Computed properties of Pt4SSe4Te3 (Pm)

This crystal was derived from Mo4SSe4Te3 (Pm; itself made from MoTe2 by substitution) by replacing Mo by Pt.

Method
The geometry is from rev-vdW-DF2 (VASP, 450 eV cutoff) under symmetry constraints. Single-point runs followed with r2SCAN (GPAW).

Computing times, on virtual CPUs of a shared server
Method | k-points | One run
rev-vdW-DF2 (VASP) | 5×9×2 | not given
r2SCAN (GPAW) | 5×9×2 | 5.2 min on 8 CPUs
HSE06 (VASP) | 3×5×1 | not given
One run is the wall time to compute the 12-atom cell from scratch, at fixed geometry with those k-points, plus any analysis of its bands, orbitals and charges, which differs between methods.

An atom moved by 1.4 Å as the cell relaxed, so its bonds may not be those that it was built with. The cell's proportions changed by 43% as it relaxed. A machine-learned potential finds that this structure, once disturbed, distorts and gains at least 78 meV per atom. The density of states is a broadened average over interpolated bands, and can be 20% or more from the value at the Fermi level itself. The formation energy's elemental references include the S8 molecule.

Structure
The crystal is monoclinic (Pm). Its primitive cell in POSCAR format:
Pt4SSe4Te3
1.0
6.4423 0 -0.1919
0 3.782 0
-0.4802 0 10.5955
S Se Pt Te
1 4 4 3
Direct
0.1916 0 0.5879
0.352 0.5 0.398
0.1148 0 0.8712
0.8375 0 0.4078
0.6243 0.5 0.9095
0.4816 0 0.2584
0.1049 0.5 0.7152
0.9907 0.5 0.2619
0.48 0 0.7502
0.3129 0.5 0.1055
0.6994 0.5 0.622
0.8103 0 0.1124

Properties
Formation energy (eV/atom): rev-vdW-DF2 gives −0.109
Volume per atom (Å³): rev-vdW-DF2 gives 21.48
Density of states within 0.4 eV of E_F (states/eV per atom): rev-vdW-DF2 gives 0.51, r2SCAN gives 0.46

It has no band gap in rev-vdW-DF2, and the states at the Fermi level are mainly Pt d and Se p.